Crystal record: LiLaS2 (P-3m1)

This crystal was modelled from LiYS2 (P-3m1) by replacing Y by La.

Method
We optimised the atoms and lattice with plane-wave HSE06 in VASP, keeping the symmetry. We then ran TASK (VASP) on the result. For comparison we relaxed it with r2SCAN (VASP) and the machine-learned potential SevenNet-0.

Computing times, on virtual CPUs of a shared Intel Xeon server
Method | k-points | One run
HSE06 (VASP) | 6×6×4 | 8 min on 12 CPUs
r2SCAN (VASP) | 9×9×5 | 2.2 min on 1 CPU
TASK (VASP) | 9×9×5 | 11 min on 1 CPU
SCAN0 (VASP) | 5×5×3 | 8.8 min on 1 CPU
SevenNet-0 | n/a | under 1 s on 1 CPU
One run is the wall time to compute the 4-atom cell from scratch, at fixed geometry with those k-points, plus any analysis of its bands, orbitals and charges, which differs between methods. Semilocal runs correct the energies, forces and stresses of HSE06 (VASP) for a coarse k-mesh, and a single run's time leaves them out.

A machine-learned potential finds that this structure, once disturbed, distorts and gains at least 115 meV per atom. The formation energy's elemental references include the S8 molecule. TASK is a meta-GGA for band gaps, whose exchange depends strongly on the kinetic energy density, with LDA correlation.

Structure
The crystal is trigonal (P-3m1). Its primitive cell in JSON:
{"lattice_angstrom": [[4.0591, 0.0, 0.0], [-2.0296, 3.5153, 0.0], [0.0, 0.0, 6.6787]], "species": ["Li", "S", "S", "La"], "fractional": [[0.0, 0.0, 0.0], [0.3333, 0.6667, 0.2486], [0.6667, 0.3333, 0.7514], [0.0, 0.0, 0.5]]}

Properties
Band gap (eV): HSE06 gives 3.09, r2SCAN gives 2.61, TASK gives 3.42
Formation energy (eV/atom): HSE06 gives −1.907, r2SCAN gives −2.008, SevenNet-0 gives −1.759
Volume per atom (Å³): HSE06 gives 23.82, r2SCAN gives 23.89, SevenNet-0 gives 24.01
Harmonic-mean electron mass (m_e): r2SCAN gives 0.786, TASK gives 0.833
Highest TO phonon at Γ (cm⁻¹): SevenNet-0 gives 290

In HSE06 the gap is indirect; the valence edge is mainly S p; the conduction edge is mainly La d.

Stability
At 0 K, PBEsol in the program VASP finds it unstable, with imaginary vibration at the zone centre (down to 89i cm⁻¹).